Computed properties of TiCr3Fe4S8 (P-3m1)

This crystal was derived from TiFeSe2 (P-3m1; itself made from TiS by substitution) by replacing Se by S, then replacing 75% of the Ti by Cr in an ordered pattern.

Method
GPAW relaxed the cell in PBE, with GPAW's PBE PAW data sets, plane waves to 550 eV, Gaussian smearing of 0.1 eV. That geometry also served for LDA (VASP). A copy was also relaxed with the machine-learned potential SevenNet-l3i5.

Computing times, on virtual CPUs of a shared server
Method | k-points | One run
PBE (GPAW) | 5×5×5 | 2.4 min on 8 CPUs
LDA (VASP) | 5×5×5 | not given
SevenNet-l3i5 | n/a | 1.2 s on 1 CPU
One run is the wall time to compute the 16-atom cell from scratch, at fixed geometry with those k-points, plus any analysis of its bands, orbitals and charges, which differs between methods.

A machine-learned potential finds that this structure, once disturbed, distorts and gains at least 15 meV per atom. The formation energy's elemental references include the S8 molecule. Bulk TiCr3Fe4S8 was computed with parallel spins. At its relaxed geometry under PBE, the lower of two antiparallel starts ends about 75 meV per magnetic atom lower, so the moment, gap and stability given are not the ground state's.

Structure
The crystal is trigonal (P-3m1). Its primitive cell in fractional coordinates:
a, b, c = 5.9, 6.778, 6.778 Å; α, β, γ = 120°, 90°, 90°
Cr 0.5 0 0
Cr 0.5 0 0.5
Cr 0.5 0.5 0.5
Ti 0.5 0.5 0
Fe 0 0 0
Fe 0 0 0.5
Fe 0 0.5 0
Fe 0 0.5 0.5
S 0.7477 0.6692 0.8308
S 0.7477 0.6692 0.3384
S 0.7477 0.1616 0.8308
S 0.7376 0.1667 0.3333
S 0.2624 0.8333 0.6667
S 0.2523 0.8384 0.1692
S 0.2523 0.3308 0.6616
S 0.2523 0.3308 0.1692

Properties
Property | Method and value
Formation energy (eV/atom) | SevenNet-l3i5 gives −0.479
Spin moment per atom (μB) | LDA gives 1.18
Volume per atom (Å³) | SevenNet-l3i5 gives 12.78
Bulk modulus (GPa) | SevenNet-l3i5 gives 136

Stability
At 0 K, SevenNet-l3i5 finds it unstable, with imaginary vibration at the zone centre (down to 155i cm⁻¹).